Relaxed structures: Hf4RhAu

In Hf4RhAu, one Hf atom in 16 (13-fold site) was replaced by Ti or Y. All runs used one cell of 24 atoms, in which the atoms and the lattice relaxed.

Hf4RhAu (P4/mmm), relaxed in optPBE-vdW (VASP):
{"group": "P4/mmm", "cell": {"a": 3.262, "c": 11.173}, "sites": [["Au", "1d", 0.5, 0.5, 0.5], ["Hf", "2g", 0, 0, 0.33], ["Hf", "2h", 0.5, 0.5, 0.148], ["Rh", "1a", 0, 0, 0]]}

Hf4RhAu (P4/mmm), relaxed in HSE06 (our DFT code):
{"group": "P4/mmm", "cell": {"a": 3.24, "c": 11.229}, "sites": [["Au", "1d", 0.5, 0.5, 0.5], ["Hf", "2g", 0, 0, 0.3302], ["Hf", "2h", 0.5, 0.5, 0.1476], ["Rh", "1a", 0, 0, 0]]}

Hf4RhAu (P4/mmm), relaxed in HISS (our DFT code):
{"group": "P4/mmm", "cell": {"a": 3.229, "c": 11.276}, "sites": [["Au", "1d", 0.5, 0.5, 0.5], ["Hf", "2g", 0, 0, 0.3305], ["Hf", "2h", 0.5, 0.5, 0.1482], ["Rh", "1a", 0, 0, 0]]}

Ti substituting for Hf (13-fold site) in Hf4RhAu (P4/mmm), 1 in 16, relaxed in r2SCAN (our DFT code):
{"group": "I4mm", "cell": {"a": 6.457, "c": 22.203}, "sites": [["Au", "2a", 0, 0, 0.5017], ["Au", "2a", 0, 0, 0.9969], ["Au", "4b", 0, 0.5, 0.499], ["Hf", "2a", 0, 0, 0.1778], ["Hf", "2a", 0, 0, 0.6762], ["Hf", "2a", 0, 0, 0.8242], ["Hf", "4b", 0, 0.5, 0.1765], ["Hf", "4b", 0, 0.5, 0.3234], ["Hf", "8c", 0.2472, 0.2472, 0.4142], ["Hf", "8c", 0.2487, 0.2487, 0.0845], ["Rh", "8c", 0.2476, 0.2476, 0.2514], ["Ti", "2a", 0, 0, 0.3251]]}

Ti substituting for Hf (13-fold site) in Hf4RhAu (P4/mmm), 1 in 16, relaxed in PBEsol (our DFT code):
{"group": "I4mm", "cell": {"a": 6.417, "c": 21.965}, "sites": [["Au", "2a", 0, 0, 0.5021], ["Au", "2a", 0, 0, 0.9965], ["Au", "4b", 0, 0.5, 0.499], ["Hf", "2a", 0, 0, 0.1777], ["Hf", "2a", 0, 0, 0.676], ["Hf", "2a", 0, 0, 0.8244], ["Hf", "4b", 0, 0.5, 0.1764], ["Hf", "4b", 0, 0.5, 0.3235], ["Hf", "8c", 0.2467, 0.2467, 0.4142], ["Hf", "8c", 0.2485, 0.2485, 0.0844], ["Rh", "8c", 0.2474, 0.2474, 0.2514], ["Ti", "2a", 0, 0, 0.3248]]}

Ti substituting for Hf (13-fold site) in Hf4RhAu (P4/mmm), 1 in 16, relaxed in optPBE-vdW (VASP):
{"group": "I4mm", "cell": {"a": 6.499, "c": 22.288}, "sites": [["Au", "2a", 0, 0, 0.5016], ["Au", "2a", 0, 0, 0.9971], ["Au", "4b", 0, 0.5, 0.499], ["Hf", "2a", 0, 0, 0.1777], ["Hf", "2a", 0, 0, 0.6762], ["Hf", "2a", 0, 0, 0.8241], ["Hf", "4b", 0, 0.5, 0.1764], ["Hf", "4b", 0, 0.5, 0.3234], ["Hf", "8c", 0.2472, 0.2472, 0.4138], ["Hf", "8c", 0.2488, 0.2488, 0.085], ["Rh", "8c", 0.2475, 0.2475, 0.2513], ["Ti", "2a", 0, 0, 0.3254]]}

Ti substituting for Hf (13-fold site) in Hf4RhAu (P4/mmm), 1 in 16, relaxed in HSE06 (our DFT code):
{"group": "I4mm", "cell": {"a": 6.453, "c": 22.403}, "sites": [["Au", "2a", 0, 0, 0.5012], ["Au", "2a", 0, 0, 0.9972], ["Au", "4b", 0, 0.5, 0.4989], ["Hf", "2a", 0, 0, 0.1779], ["Hf", "2a", 0, 0, 0.6763], ["Hf", "2a", 0, 0, 0.8239], ["Hf", "4b", 0, 0.5, 0.1766], ["Hf", "4b", 0, 0.5, 0.3232], ["Hf", "8c", 0.2474, 0.2474, 0.4138], ["Hf", "8c", 0.249, 0.249, 0.0848], ["Rh", "8c", 0.2474, 0.2474, 0.2514], ["Ti", "2a", 0, 0, 0.3257]]}

Y substituting for Hf (13-fold site) in Hf4RhAu (P4/mmm), 1 in 16, relaxed in r2SCAN (our DFT code):
{"group": "I4mm", "cell": {"a": 6.499, "c": 22.429}, "sites": [["Au", "2a", 0, 0, 0.0033], ["Au", "2a", 0, 0, 0.4965], ["Au", "4b", 0, 0.5, 0.0025], ["Hf", "2a", 0, 0, 0.1743], ["Hf", "2a", 0, 0, 0.6761], ["Hf", "2a", 0, 0, 0.8239], ["Hf", "4b", 0, 0.5, 0.1758], ["Hf", "4b", 0, 0.5, 0.3244], ["Hf", "8c", 0.2459, 0.2459, 0.9172], ["Hf", "8c", 0.2485, 0.2485, 0.5848], ["Rh", "8c", 0.2447, 0.2447, 0.7475], ["Y", "2a", 0, 0, 0.3225]]}

Y substituting for Hf (13-fold site) in Hf4RhAu (P4/mmm), 1 in 16, relaxed in PBEsol (our DFT code):
{"group": "I4mm", "cell": {"a": 6.46, "c": 22.157}, "sites": [["Au", "2a", 0, 0, 0.0037], ["Au", "2a", 0, 0, 0.4963], ["Au", "4b", 0, 0.5, 0.0024], ["Hf", "2a", 0, 0, 0.1743], ["Hf", "2a", 0, 0, 0.6759], ["Hf", "2a", 0, 0, 0.8239], ["Hf", "4b", 0, 0.5, 0.1756], ["Hf", "4b", 0, 0.5, 0.3244], ["Hf", "8c", 0.2455, 0.2455, 0.9172], ["Hf", "8c", 0.2483, 0.2483, 0.5847], ["Rh", "8c", 0.245, 0.245, 0.7476], ["Y", "2a", 0, 0, 0.3231]]}

Y substituting for Hf (13-fold site) in Hf4RhAu (P4/mmm), 1 in 16, relaxed in optPBE-vdW (VASP):
{"group": "I4mm", "cell": {"a": 6.544, "c": 22.491}, "sites": [["Au", "2a", 0, 0, 0.003], ["Au", "2a", 0, 0, 0.4965], ["Au", "4b", 0, 0.5, 0.0025], ["Hf", "2a", 0, 0, 0.1744], ["Hf", "2a", 0, 0, 0.6758], ["Hf", "2a", 0, 0, 0.824], ["Hf", "4b", 0, 0.5, 0.1758], ["Hf", "4b", 0, 0.5, 0.3246], ["Hf", "8c", 0.2458, 0.2458, 0.9167], ["Hf", "8c", 0.2487, 0.2487, 0.5852], ["Rh", "8c", 0.2446, 0.2446, 0.7475], ["Y", "2a", 0, 0, 0.3227]]}

Y substituting for Hf (13-fold site) in Hf4RhAu (P4/mmm), 1 in 16, relaxed in HSE06 (our DFT code):
{"group": "I4mm", "cell": {"a": 6.498, "c": 22.619}, "sites": [["Au", "2a", 0, 0, 0.0027], ["Au", "2a", 0, 0, 0.4969], ["Au", "4b", 0, 0.5, 0.0025], ["Hf", "2a", 0, 0, 0.1745], ["Hf", "2a", 0, 0, 0.6761], ["Hf", "2a", 0, 0, 0.824], ["Hf", "4b", 0, 0.5, 0.1759], ["Hf", "4b", 0, 0.5, 0.3245], ["Hf", "8c", 0.2467, 0.2467, 0.9168], ["Hf", "8c", 0.2488, 0.2488, 0.5851], ["Rh", "8c", 0.2447, 0.2447, 0.7476], ["Y", "2a", 0, 0, 0.322]]}

Y substituting for Hf (13-fold site) in Hf4RhAu (P4/mmm), 1 in 16, relaxed in HISS (our DFT code):
{"group": "I4mm", "cell": {"a": 6.479, "c": 22.672}, "sites": [["Au", "2a", 0, 0, 0.0025], ["Au", "2a", 0, 0, 0.4972], ["Au", "4b", 0, 0.5, 0.0026], ["Hf", "2a", 0, 0, 0.1742], ["Hf", "2a", 0, 0, 0.6757], ["Hf", "2a", 0, 0, 0.8244], ["Hf", "4b", 0, 0.5, 0.1755], ["Hf", "4b", 0, 0.5, 0.3248], ["Hf", "8c", 0.247, 0.247, 0.9169], ["Hf", "8c", 0.2489, 0.2489, 0.585], ["Rh", "8c", 0.2447, 0.2447, 0.7476], ["Y", "2a", 0, 0, 0.3221]]}
